Relaxed structures: CrRu3

In CrRu3, one Cr atom in 9 was replaced by Mo or W. All runs used one cell of 36 atoms, in which the atoms and the lattice relaxed.

CrRu3 (P-6m2), relaxed in HSE06:
{"group": "P-6m2", "cell": {"a": 2.66, "c": 8.333}, "sites": [["Cr", "1a", 0, 0, 0], ["Ru", "1b", 0, 0, 0.5], ["Ru", "2h", "1/3", "2/3", 0.2423]]}

Mo substituting for Cr in CrRu3 (P-6m2), 1 in 9, relaxed in r2SCAN:
{"group": "P-6m2", "cell": {"a": 8.046, "c": 8.455}, "sites": [["Cr", "1c", "1/3", "2/3", 0], ["Cr", "1e", "2/3", "1/3", 0], ["Cr", "6l", 0, 0.341, 0], ["Mo", "1a", 0, 0, 0], ["Ru", "1b", 0, 0, 0.5], ["Ru", "1d", "1/3", "2/3", 0.5], ["Ru", "1f", "2/3", "1/3", 0.5], ["Ru", "6m", 0.335, 0.0007, 0.5], ["Ru", "6n", 0.111, 0.5555, 0.2438], ["Ru", "6n", 0.1126, 0.2253, 0.248], ["Ru", "6n", 0.4438, 0.2219, 0.2417]]}

Mo substituting for Cr in CrRu3 (P-6m2), 1 in 9, relaxed in PBEsol:
{"group": "P-6m2", "cell": {"a": 8.008, "c": 8.425}, "sites": [["Cr", "1c", "1/3", "2/3", 0], ["Cr", "1e", "2/3", "1/3", 0], ["Cr", "6l", 0.3396, 0.0003, 0], ["Mo", "1a", 0, 0, 0], ["Ru", "1b", 0, 0, 0.5], ["Ru", "1d", "1/3", "2/3", 0.5], ["Ru", "1f", "2/3", "1/3", 0.5], ["Ru", "6m", 0.3348, 0.0007, 0.5], ["Ru", "6n", 0.111, 0.5555, 0.2439], ["Ru", "6n", 0.1126, 0.2253, 0.248], ["Ru", "6n", 0.444, 0.222, 0.2426]]}

Mo substituting for Cr in CrRu3 (P-6m2), 1 in 9, relaxed in r2SCAN+rVV10:
{"group": "P-6m2", "cell": {"a": 8.026, "c": 8.437}, "sites": [["Cr", "1c", "1/3", "2/3", 0], ["Cr", "1e", "2/3", "1/3", 0], ["Cr", "6l", 0.0001, 0.3408, 0], ["Mo", "1a", 0, 0, 0], ["Ru", "1b", 0, 0, 0.5], ["Ru", "1d", "1/3", "2/3", 0.5], ["Ru", "1f", "2/3", "1/3", 0.5], ["Ru", "6m", 0.3349, 0.0007, 0.5], ["Ru", "6n", 0.111, 0.5555, 0.2439], ["Ru", "6n", 0.1126, 0.2253, 0.248], ["Ru", "6n", 0.4438, 0.2219, 0.2419]]}

Mo substituting for Cr in CrRu3 (P-6m2), 1 in 9, relaxed in HSE06 (doubtful: the cells may differ in a second way, such as a distortion that only some of them made, so their differences needn't come from the stated change):
{"group": "P-6m2", "cell": {"a": 8.013, "c": 8.368}, "sites": [["Cr", "1c", "1/3", "2/3", 0], ["Cr", "1e", "2/3", "1/3", 0], ["Cr", "6l", 0.0042, 0.3577, 0], ["Mo", "1a", 0, 0, 0], ["Ru", "1b", 0, 0, 0.5], ["Ru", "1d", "1/3", "2/3", 0.5], ["Ru", "1f", "2/3", "1/3", 0.5], ["Ru", "6m", 0.3345, 0.0004, 0.5], ["Ru", "6n", 0.1115, 0.5558, 0.2457], ["Ru", "6n", 0.1123, 0.2245, 0.2466], ["Ru", "6n", 0.4441, 0.222, 0.2398]]}

W substituting for Cr in CrRu3 (P-6m2), 1 in 9, relaxed in r2SCAN:
{"group": "P-6m2", "cell": {"a": 8.047, "c": 8.459}, "sites": [["Cr", "1c", "1/3", "2/3", 0], ["Cr", "1e", "2/3", "1/3", 0], ["Cr", "6l", 0.3415, 0.0006, 0], ["Ru", "1b", 0, 0, 0.5], ["Ru", "1d", "1/3", "2/3", 0.5], ["Ru", "1f", "2/3", "1/3", 0.5], ["Ru", "6m", 0.3352, 0.0008, 0.5], ["Ru", "6n", 0.111, 0.5555, 0.2438], ["Ru", "6n", 0.1127, 0.2254, 0.2482], ["Ru", "6n", 0.444, 0.222, 0.2419], ["W", "1a", 0, 0, 0]]}

W substituting for Cr in CrRu3 (P-6m2), 1 in 9, relaxed in PBEsol:
{"group": "P-6m2", "cell": {"a": 8.01, "c": 8.43}, "sites": [["Cr", "1c", "1/3", "2/3", 0], ["Cr", "1e", "2/3", "1/3", 0], ["Cr", "6l", 0.3403, 0.0008, 0], ["Ru", "1b", 0, 0, 0.5], ["Ru", "1d", "1/3", "2/3", 0.5], ["Ru", "1f", "2/3", "1/3", 0.5], ["Ru", "6m", 0.335, 0.0008, 0.5], ["Ru", "6n", 0.1109, 0.5555, 0.2439], ["Ru", "6n", 0.1127, 0.2255, 0.2482], ["Ru", "6n", 0.4441, 0.2221, 0.2428], ["W", "1a", 0, 0, 0]]}

W substituting for Cr in CrRu3 (P-6m2), 1 in 9, relaxed in r2SCAN+rVV10:
{"group": "P-6m2", "cell": {"a": 8.027, "c": 8.441}, "sites": [["Cr", "1c", "1/3", "2/3", 0], ["Cr", "1e", "2/3", "1/3", 0], ["Cr", "6l", 0.3413, 0.0005, 0], ["Ru", "1b", 0, 0, 0.5], ["Ru", "1d", "1/3", "2/3", 0.5], ["Ru", "1f", "2/3", "1/3", 0.5], ["Ru", "6m", 0.3351, 0.0008, 0.5], ["Ru", "6n", 0.111, 0.5555, 0.2439], ["Ru", "6n", 0.1127, 0.2254, 0.2482], ["Ru", "6n", 0.444, 0.222, 0.2421], ["W", "1a", 0, 0, 0]]}

W substituting for Cr in CrRu3 (P-6m2), 1 in 9, relaxed in HSE06 (doubtful: the cells may differ in a second way, such as a distortion that only some of them made, so their differences needn't come from the stated change):
{"group": "P-6m2", "cell": {"a": 8.015, "c": 8.374}, "sites": [["Cr", "1c", "1/3", "2/3", 0], ["Cr", "1e", "2/3", "1/3", 0], ["Cr", "6l", 0.0039, 0.3574, 0], ["Ru", "1b", 0, 0, 0.5], ["Ru", "1d", "1/3", "2/3", 0.5], ["Ru", "1f", "2/3", "1/3", 0.5], ["Ru", "6m", 0.3348, 0.0005, 0.5], ["Ru", "6n", 0.1114, 0.5557, 0.2457], ["Ru", "6n", 0.1125, 0.2249, 0.2468], ["Ru", "6n", 0.4442, 0.2221, 0.2401], ["W", "1a", 0, 0, 0]]}
